Relaxed structures from a DFT study of As on C's site in C (Fd-3m)

They can include metastable forms, forms that only their symmetry keeps from distorting, and reference structures, such as a clean host or a free molecule. Many lattices were held, and may come from another functional.

A supercell with the defect (1 As and 63 C atoms, charge +1), relaxed in r2SCAN:
64
Lattice="0 0 7.1222 0 -7.1222 0 7.1222 0 0" pbc="T T T"
As 0.445 -6.677 0.445
C 4.006 -6.677 0.445
C 2.264 -4.859 0.435
C 0.445 -3.116 0.445
C 4.006 -3.116 0.445
C 5.749 -1.373 0.435
C 5.749 -4.859 0.455
C 2.264 -1.373 0.455
C 3.124 -5.787 1.336
C 1.336 -3.998 1.336
C 4.877 -3.987 1.335
C 3.136 -2.245 1.335
C 6.677 -2.234 1.336
C 4.889 -0.445 1.336
C 6.551 -5.661 1.462
C 1.462 -0.572 1.462
C 4.002 -4.893 2.229
C 2.229 -3.121 2.229
C 5.783 -3.112 2.229
C 4.011 -1.339 2.229
C 2.264 -6.687 2.263
C 5.749 -6.667 2.263
C 0.435 -4.859 2.263
C 0.455 -1.373 2.263
C 1.336 -5.787 3.124
C 4.877 -5.787 3.135
C 3.115 -4.007 3.115
C 6.678 -3.987 3.135
C 1.335 -2.245 3.135
C 4.897 -2.225 3.115
C 3.136 -0.445 3.135
C 6.677 -0.445 3.124
C 0.445 -6.677 4.006
C 4.006 -6.677 4.006
C 2.229 -4.893 4.002
C 5.783 -4.893 4.011
C 0.445 -3.116 4.006
C 4.006 -3.116 4.006
C 2.229 -1.339 4.011
C 5.783 -1.339 4.002
C 3.136 -5.787 4.877
C 6.677 -5.787 4.888
C 1.335 -3.987 4.877
C 4.897 -4.007 4.897
C 3.115 -2.225 4.897
C 6.678 -2.245 4.877
C 1.336 -0.445 4.888
C 4.877 -0.445 4.877
C 2.264 -6.667 5.749
C 5.749 -6.687 5.749
C 0.455 -4.859 5.749
C 0.435 -1.373 5.749
C 4.011 -4.893 5.783
C 2.229 -3.112 5.783
C 5.783 -3.121 5.783
C 4.002 -1.339 5.783
C 1.462 -5.661 6.551
C 6.551 -0.572 6.551
C 4.889 -5.787 6.677
C 3.136 -3.987 6.677
C 6.677 -3.998 6.677
C 1.336 -2.234 6.677
C 4.877 -2.245 6.677
C 3.124 -0.445 6.677

A supercell with the defect (1 As and 215 C atoms, charge +1), relaxed in r2SCAN:
216
Lattice="0 0 10.6834 0 -10.6834 0 10.6834 0 0" pbc="T T T"
As 0.445 -10.238 0.445
C 4.016 -10.238 0.445
C 7.558 -10.238 0.445
C 5.787 -8.455 0.445
C 2.27 -8.414 0.435
C 0.445 -6.667 0.445
C 4.021 -6.663 0.444
C 7.553 -6.663 0.447
C 2.229 -4.897 0.445
C 5.787 -4.897 0.445
C 9.345 -4.897 0.445
C 0.445 -3.126 0.445
C 4.021 -3.13 0.446
C 7.553 -3.13 0.444
C 9.304 -1.379 0.435
C 5.787 -1.338 0.445
C 9.304 -8.414 0.456
C 2.27 -1.379 0.455
C 3.131 -9.347 1.336
C 6.672 -9.345 1.338
C 1.336 -7.552 1.336
C 4.9 -7.563 1.336
C 8.428 -7.538 1.339
C 3.12 -5.783 1.336
C 6.671 -5.781 1.336
C 10.236 -5.781 1.338
C 1.338 -4.011 1.338
C 4.903 -4.012 1.336
C 8.453 -4.01 1.336
C 3.145 -2.255 1.339
C 6.674 -2.23 1.336
C 10.238 -2.241 1.336
C 4.902 -0.448 1.338
C 8.443 -0.446 1.336
C 10.108 -9.217 1.466
C 1.465 -0.575 1.465
C 5.787 -10.238 2.228
C 4.012 -8.455 2.228
C 7.554 -8.451 2.232
C 2.229 -6.672 2.229
C 5.785 -6.674 2.228
C 9.341 -6.664 2.232
C 0.445 -4.897 2.228
C 4.01 -4.898 2.228
C 7.564 -4.895 2.228
C 2.232 -3.129 2.232
C 5.788 -3.119 2.228
C 9.345 -3.121 2.228
C 4.02 -1.342 2.232
C 7.562 -1.338 2.229
C 2.27 -10.249 2.269
C 9.304 -10.228 2.27
C 0.435 -8.414 2.27
C 0.456 -1.379 2.269
C 1.336 -9.347 3.131
C 4.9 -9.347 3.12
C 8.428 -9.344 3.145
C 3.117 -7.566 3.117
C 6.671 -7.563 3.121
C 10.235 -7.538 3.145
C 1.336 -5.783 3.12
C 4.897 -5.787 3.118
C 8.453 -5.781 3.121
C 3.12 -4.012 3.12
C 6.677 -4.006 3.118
C 10.237 -4.01 3.12
C 1.338 -2.255 3.145
C 4.902 -2.23 3.12
C 8.456 -2.227 3.117
C 3.145 -0.448 3.145
C 6.673 -0.446 3.12
C 10.238 -0.446 3.131
C 0.445 -10.238 4.016
C 4.021 -10.24 4.02
C 7.553 -10.237 4.02
C 2.229 -8.455 4.011
C 5.785 -8.455 4.009
C 9.341 -8.451 4.02
C 0.444 -6.663 4.02
C 4.007 -6.676 4.007
C 7.565 -6.675 4.009
C 2.228 -4.898 4.009
C 5.787 -4.897 4.008
C 9.346 -4.895 4.009
C 0.447 -3.13 4.02
C 4.009 -3.119 4.009
C 7.567 -3.117 4.007
C 2.232 -1.342 4.019
C 5.788 -1.338 4.009
C 9.345 -1.338 4.011
C 3.12 -9.347 4.9
C 6.671 -9.347 4.903
C 10.236 -9.345 4.902
C 1.336 -7.563 4.9
C 4.897 -7.566 4.897
C 8.453 -7.563 4.902
C 3.117 -5.787 4.897
C 6.676 -5.786 4.898
C 10.237 -5.781 4.903
C 1.336 -4.012 4.903
C 4.898 -4.007 4.898
C 8.456 -4.006 4.897
C 3.12 -2.23 4.902
C 6.677 -2.227 4.897
C 10.237 -2.23 4.9
C 1.338 -0.448 4.902
C 4.903 -0.446 4.903
C 8.453 -0.446 4.9
C 2.229 -10.238 5.787
C 5.787 -10.238 5.787
C 9.345 -10.238 5.787
C 0.445 -8.455 5.787
C 4.01 -8.455 5.785
C 7.564 -8.455 5.788
C 2.228 -6.674 5.785
C 5.787 -6.676 5.787
C 9.346 -6.674 5.788
C 0.445 -4.897 5.787
C 4.008 -4.897 5.787
C 7.566 -4.897 5.787
C 2.228 -3.119 5.788
C 5.787 -3.117 5.787
C 9.346 -3.119 5.785
C 0.445 -1.338 5.787
C 4.01 -1.338 5.788
C 7.564 -1.338 5.785
C 1.338 -9.345 6.672
C 4.903 -9.347 6.671
C 8.453 -9.347 6.674
C 3.12 -7.563 6.672
C 6.677 -7.566 6.677
C 10.237 -7.563 6.674
C 1.336 -5.781 6.671
C 4.898 -5.786 6.676
C 8.456 -5.787 6.677
C 3.118 -4.006 6.677
C 6.676 -4.007 6.676
C 10.237 -4.012 6.671
C 1.336 -2.23 6.674
C 4.897 -2.227 6.677
C 8.453 -2.23 6.672
C 3.12 -0.446 6.674
C 6.671 -0.446 6.671
C 10.236 -0.448 6.672
C 0.445 -10.238 7.558
C 4.021 -10.237 7.553
C 7.553 -10.24 7.553
C 2.232 -8.451 7.554
C 5.788 -8.455 7.564
C 9.345 -8.455 7.562
C 0.447 -6.663 7.553
C 4.009 -6.675 7.565
C 7.567 -6.676 7.566
C 2.228 -4.895 7.564
C 5.787 -4.897 7.566
C 9.346 -4.898 7.564
C 0.444 -3.13 7.553
C 4.007 -3.117 7.566
C 7.565 -3.119 7.565
C 2.229 -1.339 7.562
C 5.786 -1.338 7.564
C 9.342 -1.342 7.554
C 3.145 -9.345 8.429
C 10.238 -9.347 8.443
C 1.338 -7.538 8.429
C 10.235 -2.255 8.429
C 1.336 -0.446 8.443
C 8.428 -0.448 8.429
C 6.674 -9.347 8.453
C 4.902 -7.563 8.453
C 8.456 -7.566 8.457
C 3.12 -5.781 8.453
C 6.677 -5.787 8.456
C 10.237 -5.783 8.453
C 1.336 -4.01 8.453
C 4.897 -4.006 8.456
C 8.453 -4.012 8.453
C 3.117 -2.227 8.457
C 6.671 -2.23 8.453
C 4.9 -0.446 8.453
C 2.27 -10.228 9.304
C 5.787 -10.238 9.345
C 9.304 -10.249 9.304
C 4.02 -8.451 9.341
C 7.562 -8.455 9.345
C 0.456 -8.414 9.304
C 2.232 -6.664 9.341
C 5.788 -6.674 9.345
C 9.345 -6.672 9.345
C 0.445 -4.897 9.345
C 4.01 -4.895 9.345
C 7.564 -4.898 9.345
C 2.229 -3.121 9.345
C 5.786 -3.119 9.345
C 9.342 -3.129 9.341
C 0.435 -1.379 9.304
C 4.012 -1.339 9.345
C 7.554 -1.342 9.341
C 1.465 -9.218 10.108
C 10.109 -0.575 10.108
C 4.902 -9.345 10.236
C 8.443 -9.347 10.238
C 6.673 -7.563 10.238
C 10.238 -7.552 10.238
C 3.145 -7.538 10.235
C 1.338 -5.782 10.236
C 4.903 -5.781 10.238
C 8.453 -5.783 10.238
C 3.12 -4.01 10.238
C 6.671 -4.012 10.238
C 10.236 -4.011 10.236
C 8.428 -2.255 10.235
C 1.336 -2.241 10.238
C 4.9 -2.23 10.238
C 3.131 -0.446 10.238
C 6.672 -0.448 10.236

A supercell with the defect (1 As and 63 C atoms, charge +1), relaxed in HSE06 with r2SCAN's correction to the forces for the k-mesh:
64
Lattice="0 0 7.0868 0 -7.0868 0 7.0868 0 0" pbc="T T T"
As 0.444 -6.645 0.442
C 3.987 -6.645 0.442
C 2.253 -4.835 0.433
C 0.444 -3.101 0.442
C 3.987 -3.101 0.442
C 5.721 -1.368 0.433
C 5.721 -4.835 0.451
C 2.253 -1.367 0.451
C 3.107 -5.757 1.33
C 1.328 -3.978 1.33
C 4.852 -3.966 1.33
C 3.119 -2.233 1.33
C 6.643 -2.221 1.33
C 4.864 -0.442 1.33
C 6.516 -5.63 1.457
C 1.455 -0.569 1.457
C 3.983 -4.869 2.217
C 2.219 -3.106 2.217
C 5.755 -3.097 2.217
C 3.991 -1.333 2.217
C 2.253 -6.654 2.252
C 5.721 -6.636 2.252
C 0.435 -4.835 2.252
C 0.453 -1.368 2.252
C 1.328 -5.757 3.109
C 4.852 -5.757 3.121
C 3.099 -3.986 3.101
C 6.643 -3.966 3.121
C 1.328 -2.233 3.121
C 4.872 -2.213 3.101
C 3.119 -0.442 3.121
C 6.643 -0.442 3.109
C 0.444 -6.645 3.985
C 3.987 -6.645 3.986
C 2.219 -4.869 3.981
C 5.755 -4.869 3.99
C 0.444 -3.101 3.986
C 3.987 -3.101 3.985
C 2.219 -1.333 3.99
C 5.755 -1.333 3.981
C 3.119 -5.757 4.853
C 6.643 -5.757 4.865
C 1.328 -3.966 4.853
C 4.872 -3.986 4.873
C 3.099 -2.213 4.873
C 6.643 -2.233 4.853
C 1.328 -0.442 4.866
C 4.852 -0.442 4.853
C 5.721 -6.654 5.719
C 2.253 -6.635 5.719
C 0.453 -4.835 5.719
C 0.434 -1.367 5.719
C 3.991 -4.869 5.754
C 2.219 -3.097 5.754
C 5.755 -3.106 5.754
C 3.983 -1.333 5.754
C 1.455 -5.629 6.517
C 6.515 -0.569 6.517
C 4.864 -5.757 6.644
C 3.119 -3.966 6.645
C 6.643 -3.978 6.644
C 1.328 -2.221 6.644
C 4.852 -2.233 6.645
C 3.107 -0.442 6.644

A supercell with the defect (1 As and 63 C atoms, charge +1), relaxed in PBEsol with r2SCAN's correction to the forces for the k-mesh:
64
Lattice="0 0 7.1099 0 -7.1099 0 7.1099 0 0" pbc="T T T"
As 0.445 -6.666 0.444
C 4 -6.666 0.444
C 2.261 -4.85 0.434
C 0.445 -3.111 0.444
C 4 -3.111 0.443
C 5.739 -1.372 0.434
C 5.739 -4.851 0.453
C 2.261 -1.372 0.453
C 3.117 -5.776 1.334
C 1.333 -3.991 1.334
C 4.867 -3.978 1.334
C 3.13 -2.241 1.334
C 6.664 -2.229 1.334
C 4.88 -0.444 1.334
C 6.534 -5.645 1.465
C 1.463 -0.574 1.465
C 3.996 -4.885 2.225
C 2.226 -3.116 2.225
C 5.774 -3.107 2.225
C 4.005 -1.338 2.225
C 2.261 -6.676 2.259
C 5.739 -6.657 2.259
C 0.436 -4.851 2.259
C 0.454 -1.372 2.259
C 1.333 -5.776 3.119
C 4.867 -5.776 3.132
C 3.109 -3.999 3.111
C 6.665 -3.978 3.132
C 1.332 -2.241 3.131
C 4.888 -2.221 3.111
C 3.13 -0.444 3.131
C 6.665 -0.444 3.119
C 0.445 -6.666 3.998
C 4 -6.666 3.999
C 2.226 -4.885 3.994
C 5.774 -4.885 4.003
C 0.445 -3.111 3.999
C 4 -3.111 3.998
C 2.226 -1.338 4.003
C 5.774 -1.338 3.994
C 3.13 -5.776 4.869
C 6.664 -5.776 4.881
C 1.332 -3.979 4.869
C 4.888 -3.999 4.889
C 3.109 -2.221 4.889
C 6.665 -2.241 4.869
C 1.333 -0.444 4.881
C 4.867 -0.444 4.869
C 2.261 -6.657 5.738
C 5.739 -6.675 5.737
C 0.454 -4.851 5.737
C 0.436 -1.372 5.738
C 4.005 -4.885 5.772
C 2.226 -3.107 5.772
C 5.774 -3.116 5.772
C 3.996 -1.338 5.772
C 1.463 -5.645 6.536
C 6.534 -0.574 6.536
C 4.88 -5.776 6.666
C 3.13 -3.979 6.666
C 6.665 -3.991 6.666
C 1.333 -2.229 6.666
C 4.867 -2.241 6.666
C 3.117 -0.444 6.666
